Computed properties of Ge5SSe2Te2 (I4mm)

This crystal was derived from Pb5SSe2Te2 (I4mm; itself made from PbSe by substitution) by replacing Pb by Ge.

We optimised the atoms and lattice with plane-wave HSE06 in our DFT code, keeping the symmetry. For comparison we relaxed it with r2SCAN (our DFT code).

Computing times, on virtual CPUs of a shared AMD EPYC server
Method | k-points | One run
HSE06 (our DFT code) | 7×7×7 | 57 s on 16 CPUs
r2SCAN (our DFT code) | 7×7×7 | 1.8 min on 1 CPU
r2SCAN+SOC (our DFT code) | 7×7×7 | 2.4 min on 2 CPUs
CAM-B3LYP+SOC (our DFT code) | 4×4×4 | 4.4 min on 16 CPUs
One run is the wall time to compute the 10-atom cell from scratch, at fixed geometry with those k-points, plus any analysis of its bands, orbitals and charges, which differs between methods. Semilocal runs correct the energies, forces and stresses of CAM-B3LYP+SOC (our DFT code) for a coarse k-mesh, and a single run's time leaves them out.

A machine-learned potential finds that this structure, once disturbed, distorts and gains at least 27 meV per atom. Spin-orbit coupling is left out of the properties listed below, though the crystal holds Te. The formation energy's elemental references include the S8 molecule.

Band gap (eV): HSE06 gives 0.54, r2SCAN gives 0.40
Formation energy (eV/atom): HSE06 gives −0.073, r2SCAN gives −0.065
Volume per atom (Å³): HSE06 gives 24.23, r2SCAN gives 24.40
Harmonic-mean electron mass (m_e): r2SCAN gives 0.199

In HSE06 the gap is indirect. CAM-B3LYP typically makes a semiconductor's gap 2.5 eV too wide. The hybrid CAM-B3LYP+SOC in our DFT code disagrees on the band gap, giving 2.74 eV. Rev-vdW-DF2 in the program VASP disagrees on the formation energy, giving −0.214 eV/atom. TM in the program VASP has no result, as its relaxation didn't settle in 14 steps.

The polar vibrations of monochalcogenides of Ge, Sn or Pb are sensitive to the pseudopotential, the basis and, with a narrow gap or none, the k-mesh. Under one functional, two programs can differ on them by tens of cm⁻¹, and even on whether the cell is stable, so a difference between methods needn't come from the functional. At 0 K, PBEsol in our DFT code finds it unstable, with imaginary vibration at the zone centre (down to 103i cm⁻¹).

data_Ge5SSe2Te2
_symmetry_space_group_name_H-M 'I4mm'
_symmetry_Int_Tables_number 107
_cell_length_a 4.07
_cell_length_b 4.07
_cell_length_c 29.253
_cell_angle_alpha 90
_cell_angle_beta 90
_cell_angle_gamma 90
loop_
_atom_site_label
_atom_site_fract_x
_atom_site_fract_y
_atom_site_fract_z
S1 0 0 0.2961
Se1 0 0 0.0946
Se2 0 0 0.8924
Te1 0 0 0.6962
Te2 0 0 0.4931
Ge1 0 0 0.0077
Ge2 0 0 0.6021
Ge3 0 0 0.2133
Ge4 0 0 0.8057
Ge5 0 0 0.3987